Relaxed structures: K2AgCl3

In K2AgCl3, every Cl atom was replaced by Br or I. Each began in the structure of K2AgCl3, and the atoms and the lattice relaxed within its symmetry.

K2AgCl3 (P-3m1), unstable to distortion according to a learned potential, relaxed in PBEsol (VASP):
{"group": "P-3m1", "cell": {"a": 4.225, "c": 10.152}, "sites": [["Ag", "1a", 0, 0, 0], ["Cl", "1b", 0, 0, 0.5], ["Cl", "2d", "1/3", "2/3", 0.8689], ["K", "2d", "1/3", "2/3", 0.3146]]}

K2AgCl3 (P-3m1), unstable to distortion according to a learned potential, relaxed in LDA (Quantum ESPRESSO):
{"group": "P-3m1", "cell": {"a": 4.132, "c": 9.883}, "sites": [["Ag", "1a", 0, 0, 0], ["Cl", "1b", 0, 0, 0.5], ["Cl", "2d", "1/3", "2/3", 0.8679], ["K", "2d", "1/3", "2/3", 0.3148]]}

K2AgBr3 (P-3m1), unstable to distortion according to a learned potential, relaxed in LDA (Quantum ESPRESSO):
{"group": "P-3m1", "cell": {"a": 4.301, "c": 10.488}, "sites": [["Ag", "1a", 0, 0, 0], ["Br", "1b", 0, 0, 0.5], ["Br", "2d", "1/3", "2/3", 0.8682], ["K", "2d", "1/3", "2/3", 0.3156]]}

K2AgI3 (P-3m1), unstable to distortion according to a learned potential, relaxed in LDA (Quantum ESPRESSO):
{"group": "P-3m1", "cell": {"a": 4.519, "c": 11.527}, "sites": [["Ag", "1a", 0, 0, 0], ["I", "1b", 0, 0, 0.5], ["I", "2d", "1/3", "2/3", 0.8695], ["K", "2d", "1/3", "2/3", 0.3159]]}

K2AgBr3 (P-3m1), held on the lattice of K2AgCl3, relaxed in PBEsol (VASP):
{"group": "P-3m1", "cell": {"a": 4.225, "c": 10.152}, "sites": [["Ag", "1a", 0, 0, 0], ["Br", "1b", 0, 0, 0.5], ["Br", "2d", "1/3", "2/3", 0.8651], ["K", "2d", "1/3", "2/3", 0.3167]]}

K2AgBr3 (P-3m1), held on the lattice of K2AgCl3, relaxed in LDA (Quantum ESPRESSO):
{"group": "P-3m1", "cell": {"a": 4.133, "c": 9.884}, "sites": [["Ag", "1a", 0, 0, 0], ["Br", "1b", 0, 0, 0.5], ["Br", "2d", "1/3", "2/3", 0.863], ["K", "2d", "1/3", "2/3", 0.3174]]}
